Tetragonal SmFe4Ga8 from first principles

The starting structure is that of GdFe4Al8 (I4/mmm), with Gd replaced by Sm, and Al replaced by Ga.

Method
VASP relaxed the atoms and the lattice in PBE, with PBE PAW potentials (Fe_pv, Ga_d, Sm_3), a 520 eV cutoff, Gaussian smearing of 0.1 eV and 6×6×6 k-points along the computed cell's own vectors. The spins are collinear and spin–orbit coupling is left out, so no moment has an orbital part. An atom's moment is the part within a sphere round it, so the atoms' moments needn't add up to the cell's. In a test, such moments on V to Ni lay typically 0.2 to 0.4 μB from measured ordered moments. In a test, a search of spin orders like the one below ended with antiparallel spins for three in four known antiferromagnets, and with parallel ones for seven in eight ferromagnets.

Computing times, on virtual CPUs of a shared Intel Xeon server
Method | k-points | Work | Runs | Total CPU time
PBE (VASP) | 6×6×6 | 1 cell of 13 atoms, relaxed | 6 | 6.5 h
A total includes any relaxation, mostly from another method's geometry, and further runs for band edges, spin states, other properties or references, whose cells and meshes can differ.

The 4f electrons of Sm are frozen in the core, as in Sm³⁺, so no computed moment includes theirs. By Hund's rules the free ion has 0.71 μB, from spin and orbit together, and a crystal's field can lower that. The PBE formation energy is against the pure elements, each relaxed by the same method, and has no fitted corrections. In a test on known compounds, such values lay typically 0.05 eV per atom from measured enthalpies, and over 0.18 in one case of ten. It doesn't show whether the crystal is stable against other compounds.

Results
Net spin moment of the 13-atom cell, without the 4f electrons of Sm: PBE gives 6.27 μB
Formation energy: PBE gives −0.278 eV/atom
Volume: PBE gives 15.00 Å³ per atom

In PBE the state given has parallel spins, and no gap or one of under 0.1 eV. Its spins started with sizes of 3 μB on Fe. The crystal was first relaxed from a start with parallel spins, and two other patterns of signs were then tried at that geometry. The first state is the one given. The nearest other had antiparallel spins that cancel, and lay 5 meV per atom of Fe above it. So small a difference leaves the true order open. The relaxation kept the symmetry of the atoms and their starting spins. Any distortions of under 0.02 Å were then averaged out.

Structure
The crystal is tetragonal, I4/mmm (No. 139), with a = 8.771 Å, c = 5.070 Å. These and the sites are of the conventional cell, and the computed one has 13 atoms.

Element | Site | Position | Spin moment in PBE, without the 4f electrons of Sm (μB)
Fe | 8f | 1/4, 1/4, 1/4 | 1.69
Ga | 8i | 0, 0.3403, 0 | −0.04
Ga | 8j | 0, 0.2243, 1/2 | −0.04
Sm | 2a | 0, 0, 0 | −0.06